Relaxed structures: PdAgO2

In PdAgO2, every O atom was replaced by C or N. Each began in the structure of PdAgO2, and the atoms and the lattice relaxed within its symmetry.

PdAgO2 (R-3m), relaxed in r2SCAN (our DFT code):
{"group": "R-3m", "cell": {"a": 3.158, "c": 18.691}, "sites": [["Ag", "3a", 0, 0, 0], ["O", "6c", 0, 0, 0.1122], ["Pd", "3b", 0, 0, 0.5]]}

PdAgO2 (R-3m), relaxed in PBEsol (our DFT code):
{"group": "R-3m", "cell": {"a": 3.135, "c": 18.586}, "sites": [["Ag", "3a", 0, 0, 0], ["O", "6c", 0, 0, 0.112], ["Pd", "3b", 0, 0, 0.5]]}

PdAgO2 (R-3m), relaxed in TM (VASP):
{"group": "R-3m", "cell": {"a": 3.117, "c": 19.045}, "sites": [["Ag", "3a", 0, 0, 0], ["O", "6c", 0, 0, 0.111], ["Pd", "3b", 0, 0, 0.5]]}

PdAgO2 (R-3m), relaxed in HSE06 (our DFT code):
{"group": "R-3m", "cell": {"a": 3.182, "c": 18.477}, "sites": [["Ag", "3a", 0, 0, 0], ["O", "6c", 0, 0, 0.114], ["Pd", "3b", 0, 0, 0.5]]}

PdAgC2 (R-3m), unstable to distortion according to a learned potential, relaxed in PBEsol (our DFT code):
{"group": "R-3m", "cell": {"a": 2.92, "c": 20.02}, "sites": [["Ag", "3a", 0, 0, 0], ["C", "6c", 0, 0, 0.1028], ["Pd", "3b", 0, 0, 0.5]]}

PdAgC2 (R-3m), unstable to distortion according to a learned potential, relaxed in TM (VASP):
{"group": "R-3m", "cell": {"a": 2.902, "c": 20.38}, "sites": [["Ag", "3a", 0, 0, 0], ["C", "6c", 0, 0, 0.102], ["Pd", "3b", 0, 0, 0.5]]}

PdAgC2 (R-3m), unstable to distortion according to a learned potential, relaxed in HSE06 (our DFT code):
{"group": "R-3m", "cell": {"a": 2.921, "c": 20.275}, "sites": [["Ag", "3a", 0, 0, 0], ["C", "6c", 0, 0, 0.1027], ["Pd", "3b", 0, 0, 0.5]]}

PdAgN2 (R-3m), relaxed in PBEsol (our DFT code):
{"group": "R-3m", "cell": {"a": 3.047, "c": 18.38}, "sites": [["Ag", "3a", 0, 0, 0], ["N", "6c", 0, 0, 0.1101], ["Pd", "3b", 0, 0, 0.5]]}

PdAgN2 (R-3m), relaxed in TM (VASP):
{"group": "R-3m", "cell": {"a": 3.036, "c": 18.723}, "sites": [["Ag", "3a", 0, 0, 0], ["N", "6c", 0, 0, 0.1093], ["Pd", "3b", 0, 0, 0.5]]}

PdAgN2 (R-3m), relaxed in HSE06 (our DFT code):
{"group": "R-3m", "cell": {"a": 3.052, "c": 18.485}, "sites": [["Ag", "3a", 0, 0, 0], ["N", "6c", 0, 0, 0.1105], ["Pd", "3b", 0, 0, 0.5]]}

PdAgN2 (R-3m), held on the lattice of PdAgO2, relaxed in r2SCAN (our DFT code):
{"group": "R-3m", "cell": {"a": 3.158, "c": 18.691}, "sites": [["Ag", "3a", 0, 0, 0], ["N", "6c", 0, 0, 0.1116], ["Pd", "3b", 0, 0, 0.5]]}

PdAgN2 (R-3m), held on the lattice of PdAgO2, relaxed in PBEsol (our DFT code):
{"group": "R-3m", "cell": {"a": 3.135, "c": 18.586}, "sites": [["Ag", "3a", 0, 0, 0], ["N", "6c", 0, 0, 0.1114], ["Pd", "3b", 0, 0, 0.5]]}

PdAgN2 (R-3m), held on the lattice of PdAgO2, relaxed in TM (VASP):
{"group": "R-3m", "cell": {"a": 3.117, "c": 19.042}, "sites": [["Ag", "3a", 0, 0, 0], ["N", "6c", 0, 0, 0.1106], ["Pd", "3b", 0, 0, 0.5]]}

PdAgN2 (R-3m), held on the lattice of PdAgO2, relaxed in HSE06 (our DFT code):
{"group": "R-3m", "cell": {"a": 3.182, "c": 18.476}, "sites": [["Ag", "3a", 0, 0, 0], ["N", "6c", 0, 0, 0.1128], ["Pd", "3b", 0, 0, 0.5]]}
